Relaxed structures: Ti6BSi2

In Ti6BSi2, a fraction x of the B atoms was replaced by C. Every composition used one cell of 18 atoms with 2 of these sites, and the atoms and the lattice relaxed.

Ti6CSi2 (P-62m), relaxed in PBE (GPAW):
{"group": "P-62m", "cell": {"a": 6.728, "c": 3.265}, "sites": [["C", "1b", 0, 0, 0.5], ["Si", "2c", "1/3", "2/3", 0], ["Ti", "3f", 0, 0.7636, 0], ["Ti", "3g", 0, 0.3971, 0.5]]}
